Relaxed structures: Cu4Sn

Biaxial strain was applied to Cu4Sn in the (001) plane. Positive strain is tensile. The atoms and the rest of the lattice relaxed, so that the only stress is the imposed one.

Cu4Sn (I4/m), relaxed in PBEsol (our DFT code):
{"group": "I4/m", "cell": {"a": 5.922, "c": 3.788}, "sites": [["Cu", "8h", 0.0953, 0.3095, 0.5], ["Sn", "2a", 0, 0, 0]]}

Cu4Sn (I4/m), relaxed in AM05 (VASP):
{"group": "I4/m", "cell": {"a": 5.916, "c": 3.799}, "sites": [["Cu", "8h", 0.0952, 0.309, 0.5], ["Sn", "2a", 0, 0, 0]]}

Cu4Sn (I4/m), relaxed in mBEEF (VASP):
{"group": "I4/m", "cell": {"a": 5.961, "c": 3.767}, "sites": [["Cu", "8h", 0.0972, 0.3116, 0.5], ["Sn", "2a", 0, 0, 0]]}

Cu4Sn (I4/m), relaxed in optB88-vdW (SIESTA):
{"group": "I4/m", "cell": {"a": 6.012, "c": 3.87}, "sites": [["Cu", "8h", 0.0921, 0.3107, 0.5], ["Sn", "2a", 0, 0, 0]]}

Cu4Sn (I4/m), -1.6% biaxial strain in the (001) plane, relaxed in r2SCAN (our DFT code):
{"group": "I4/m", "cell": {"a": 5.851, "c": 3.89}, "sites": [["Cu", "8h", 0.0924, 0.3075, 0.5], ["Sn", "2a", 0, 0, 0]]}

Cu4Sn (I4/m), -1.6% biaxial strain in the (001) plane, relaxed in PBEsol (our DFT code):
{"group": "I4/m", "cell": {"a": 5.826, "c": 3.867}, "sites": [["Cu", "8h", 0.0923, 0.3074, 0.5], ["Sn", "2a", 0, 0, 0]]}

Cu4Sn (I4/m), -1.6% biaxial strain in the (001) plane, relaxed in mBEEF (VASP):
{"group": "I4/m", "cell": {"a": 5.837, "c": 3.86}, "sites": [["Cu", "8h", 0.096, 0.3066, 0.5], ["Sn", "2a", 0, 0, 0]]}

Cu4Sn (I4/m), -1.6% biaxial strain in the (001) plane, relaxed in HSE06 (our DFT code):
{"group": "I4/m", "cell": {"a": 5.91, "c": 3.94}, "sites": [["Cu", "8h", 0.094, 0.3063, 0.5], ["Sn", "2a", 0, 0, 0]]}

Cu4Sn (I4/m), -1.6% biaxial strain in the (001) plane, relaxed in optB88-vdW (SIESTA):
{"group": "I4/m", "cell": {"a": 5.927, "c": 3.948}, "sites": [["Cu", "8h", 0.0889, 0.3086, 0.5], ["Sn", "2a", 0, 0, 0]]}

Cu4Sn (I4/m), -0.8% biaxial strain in the (001) plane, relaxed in r2SCAN (our DFT code):
{"group": "I4/m", "cell": {"a": 5.898, "c": 3.853}, "sites": [["Cu", "8h", 0.0939, 0.3085, 0.5], ["Sn", "2a", 0, 0, 0]]}

Cu4Sn (I4/m), -0.8% biaxial strain in the (001) plane, relaxed in PBEsol (our DFT code):
{"group": "I4/m", "cell": {"a": 5.874, "c": 3.83}, "sites": [["Cu", "8h", 0.0937, 0.3084, 0.5], ["Sn", "2a", 0, 0, 0]]}

Cu4Sn (I4/m), -0.8% biaxial strain in the (001) plane, relaxed in mBEEF (VASP):
{"group": "I4/m", "cell": {"a": 5.884, "c": 3.833}, "sites": [["Cu", "8h", 0.0951, 0.3079, 0.5], ["Sn", "2a", 0, 0, 0]]}

Cu4Sn (I4/m), -0.8% biaxial strain in the (001) plane, relaxed in HSE06 (our DFT code):
{"group": "I4/m", "cell": {"a": 5.958, "c": 3.9}, "sites": [["Cu", "8h", 0.0956, 0.3072, 0.5], ["Sn", "2a", 0, 0, 0]]}

Cu4Sn (I4/m), -0.8% biaxial strain in the (001) plane, relaxed in optB88-vdW (SIESTA):
{"group": "I4/m", "cell": {"a": 5.975, "c": 3.903}, "sites": [["Cu", "8h", 0.0909, 0.3099, 0.5], ["Sn", "2a", 0, 0, 0]]}

Cu4Sn (I4/m), +0.8% biaxial strain in the (001) plane, relaxed in r2SCAN (our DFT code):
{"group": "I4/m", "cell": {"a": 5.993, "c": 3.763}, "sites": [["Cu", "8h", 0.0973, 0.3109, 0.5], ["Sn", "2a", 0, 0, 0]]}

Cu4Sn (I4/m), +0.8% biaxial strain in the (001) plane, relaxed in PBEsol (our DFT code):
{"group": "I4/m", "cell": {"a": 5.969, "c": 3.74}, "sites": [["Cu", "8h", 0.0972, 0.3108, 0.5], ["Sn", "2a", 0, 0, 0]]}

Cu4Sn (I4/m), +0.8% biaxial strain in the (001) plane, relaxed in mBEEF (VASP):
{"group": "I4/m", "cell": {"a": 5.979, "c": 3.748}, "sites": [["Cu", "8h", 0.0974, 0.312, 0.5], ["Sn", "2a", 0, 0, 0]]}

Cu4Sn (I4/m), +0.8% biaxial strain in the (001) plane, relaxed in HSE06 (our DFT code):
{"group": "I4/m", "cell": {"a": 6.054, "c": 3.821}, "sites": [["Cu", "8h", 0.0992, 0.3093, 0.5], ["Sn", "2a", 0, 0, 0]]}

Cu4Sn (I4/m), +0.8% biaxial strain in the (001) plane, relaxed in optB88-vdW (SIESTA):
{"group": "I4/m", "cell": {"a": 6.072, "c": 3.813}, "sites": [["Cu", "8h", 0.0943, 0.3124, 0.5], ["Sn", "2a", 0, 0, 0]]}

Cu4Sn (I4/m), +1.6% biaxial strain in the (001) plane, relaxed in r2SCAN (our DFT code):
{"group": "I4/m", "cell": {"a": 6.041, "c": 3.717}, "sites": [["Cu", "8h", 0.099, 0.3122, 0.5], ["Sn", "2a", 0, 0, 0]]}

Cu4Sn (I4/m), +1.6% biaxial strain in the (001) plane, relaxed in PBEsol (our DFT code):
{"group": "I4/m", "cell": {"a": 6.016, "c": 3.694}, "sites": [["Cu", "8h", 0.099, 0.3121, 0.5], ["Sn", "2a", 0, 0, 0]]}

Cu4Sn (I4/m), +1.6% biaxial strain in the (001) plane, relaxed in AM05 (VASP):
{"group": "I4/m", "cell": {"a": 6.014, "c": 3.701}, "sites": [["Cu", "8h", 0.0989, 0.3116, 0.5], ["Sn", "2a", 0, 0, 0]]}

Cu4Sn (I4/m), +1.6% biaxial strain in the (001) plane, relaxed in mBEEF (VASP):
{"group": "I4/m", "cell": {"a": 6.027, "c": 3.699}, "sites": [["Cu", "8h", 0.0979, 0.3123, 0.5], ["Sn", "2a", 0, 0, 0]]}

Cu4Sn (I4/m), +1.6% biaxial strain in the (001) plane, relaxed in HSE06 (our DFT code):
{"group": "I4/m", "cell": {"a": 6.102, "c": 3.745}, "sites": [["Cu", "8h", 0.1011, 0.3111, 0.5], ["Sn", "2a", 0, 0, 0]]}

Cu4Sn (I4/m), +1.6% biaxial strain in the (001) plane, relaxed in optB88-vdW (SIESTA):
{"group": "I4/m", "cell": {"a": 6.12, "c": 3.758}, "sites": [["Cu", "8h", 0.0966, 0.3136, 0.5], ["Sn", "2a", 0, 0, 0]]}

Cu4Sn (I4/m), +1.6% biaxial strain in the (001) plane, other dimensions held, relaxed in r2SCAN (our DFT code):
{"group": "I4/m", "cell": {"a": 6.041, "c": 3.812}, "sites": [["Cu", "8h", 0.0969, 0.3113, 0.5], ["Sn", "2a", 0, 0, 0]]}

Cu4Sn (I4/m), +1.6% biaxial strain in the (001) plane, other dimensions held, relaxed in PBEsol (our DFT code):
{"group": "I4/m", "cell": {"a": 6.016, "c": 3.789}, "sites": [["Cu", "8h", 0.0966, 0.3112, 0.5], ["Sn", "2a", 0, 0, 0]]}

Cu4Sn (I4/m), +1.6% biaxial strain in the (001) plane, other dimensions held, relaxed in mBEEF (VASP):
{"group": "I4/m", "cell": {"a": 6.027, "c": 3.797}, "sites": [["Cu", "8h", 0.0972, 0.3122, 0.5], ["Sn", "2a", 0, 0, 0]]}

Cu4Sn (I4/m), +1.6% biaxial strain in the (001) plane, other dimensions held, relaxed in HSE06 (our DFT code):
{"group": "I4/m", "cell": {"a": 6.102, "c": 3.862}, "sites": [["Cu", "8h", 0.0992, 0.3095, 0.5], ["Sn", "2a", 0, 0, 0]]}

Cu4Sn (I4/m), +1.6% biaxial strain in the (001) plane, other dimensions held, relaxed in optB88-vdW (SIESTA):
{"group": "I4/m", "cell": {"a": 6.12, "c": 3.859}, "sites": [["Cu", "8h", 0.0938, 0.3126, 0.5], ["Sn", "2a", 0, 0, 0]]}
